Crystal record: InAl3P3Bi (P3m1)

This crystal was derived from GaAl3P3Sb (P3m1; itself made from AlP by substitution) by replacing Ga by In, then replacing Sb by Bi.

How was it computed?
Structure relaxed by r2SCAN in our DFT code. Relaxed separately: the hybrid HSE06 (our DFT code) and PBEsol (our DFT code).

Computing times, on virtual CPUs of a shared AMD EPYC server
Method | k-points | One run
r2SCAN (our DFT code) | 11×11×3 | 62 s on 1 CPU
r2SCAN (VASP) | 11×11×3 | not given
PBEsol (our DFT code) | 11×11×3 | 38 s on 1 CPU
LAK (VASP) | 11×11×3 | not given
HSE06 (our DFT code) | 10×10×3 | 75 s on 6 CPUs
One run is the wall time to compute the 8-atom cell from scratch, at fixed geometry with those k-points, plus any analysis of its bands, orbitals and charges, which differs between methods.

Spin-orbit coupling is left out of the properties listed below, though the crystal holds Bi. The formation energy's elemental references include orthorhombic P.

Where are the atoms?
data_InAl3P3Bi
_symmetry_space_group_name_H-M 'P3m1'
_symmetry_Int_Tables_number 156
_cell_length_a 4.083
_cell_length_b 4.083
_cell_length_c 13.512
_cell_angle_alpha 90
_cell_angle_beta 90
_cell_angle_gamma 120
loop_
_atom_site_label
_atom_site_fract_x
_atom_site_fract_y
_atom_site_fract_z
Al1 0 0 0.0158
Al2 0 0 0.5006
Al3 0.3333 0.6667 0.7286
P1 0 0 0.1905
P2 0.3333 0.6667 0.4486
P3 0 0 0.6775
In1 0.3333 0.6667 0.2583
Bi1 0.3333 0.6667 0.9301

What does the calculation predict?
Property | r2SCAN | HSE06 | PBEsol
Band gap (eV) | 0.09 | 0.33 | 0.00
Formation energy (eV/atom) | −0.372 | −0.365 | −0.230
Volume per atom (Å³) | 24.38 | 24.30 | 24.13
Bulk modulus (GPa) | n/a | 70 | 66

The r2SCAN gap is so narrow that the bands may be crossed or inverted. The tight-binding model GFN1-xTB has no result, as it failed a test of convergence.

What is known of its stability?
At 0 K, r2SCAN finds no imaginary vibration at the zone centre, though the machine-learned potential PET-OMat-S finds a vibration that is very soft or unstable.